PtAuCuIn (I-4m2)

The starting structure is a calculated one from the Alexandria database (agm005181618).

How was it computed?
We optimised the atoms and lattice with plane-wave r2SCAN in our DFT code, keeping the symmetry. We then ran the hybrid HSE06 (our DFT code) on the result. For comparison we relaxed it with PBEsol (our DFT code) and the machine-learned potential PET-OMat-S.

Computing times, on virtual CPUs of a shared AMD EPYC server
Method | k-points | One run
r2SCAN (our DFT code) | 12×12×12 | 91 s on 1 CPU
r2SCAN (VASP) | 12×12×12 | not given
PBEsol (our DFT code) | 12×12×12 | 52 s on 1 CPU
TASK (VASP) | 12×12×12 | not given
r2SCAN+SOC (our DFT code) | 12×12×12 | 1.7 min on 2 CPUs
HSE06 (our DFT code) | 11×11×11 | 86 s on 8 CPUs
PET-OMat-S | n/a | under 1 s on 1 CPU
One run is the wall time to compute the 4-atom cell from scratch, at fixed geometry with those k-points, plus any analysis of its bands, orbitals and charges, which differs between methods.

The Fermi velocity is from interpolated bands, which at times puts it 10 to 20% too low. HSE06 tends to make a metal's bands too wide and its moments too large, so a GGA is often nearer to measurement. The density of states is a broadened average over interpolated bands, and can be 20% or more from the value at the Fermi level itself.

Where are the atoms?
The crystal is tetragonal (I-4m2). Its primitive cell in fractional coordinates:
a, b, c = 4.88, 4.88, 4.88 Å; α, β, γ = 131.28°, 131.28°, 71.37°
Cu 0.75 0.25 0.5
In 0.25 0.75 0.5
Pt 0 0 0
Au 0.5 0.5 0

What does the calculation predict?
Property | Method and value
Formation energy (eV/atom) | r2SCAN gives −0.257, PBEsol gives −0.226, PET-OMat-S gives −0.221
Volume per atom (Å³) | r2SCAN gives 16.05, PBEsol gives 15.76, PET-OMat-S gives 16.51
Bulk modulus (GPa) | PBEsol gives 171, PET-OMat-S gives 141
Density of states at E_F (states/eV per atom) | r2SCAN gives 0.31, HSE06 gives 0.24, PBEsol gives 0.28
Shear modulus (GPa) | PBEsol gives 39, PET-OMat-S gives 30
Debye temperature from elasticity (K) | PBEsol gives 216, PET-OMat-S gives 192
Highest phonon at Γ (cm⁻¹) | PBEsol gives 179, PET-OMat-S gives 167
Mean Fermi velocity (10⁵ m/s) | r2SCAN gives 9.5, HSE06 gives 11.6, PBEsol gives 9.9

It has no band gap in r2SCAN. It has none in HSE06 either.

What is known of its stability?
At 0 K, PBEsol finds no imaginary vibration at the zone centre.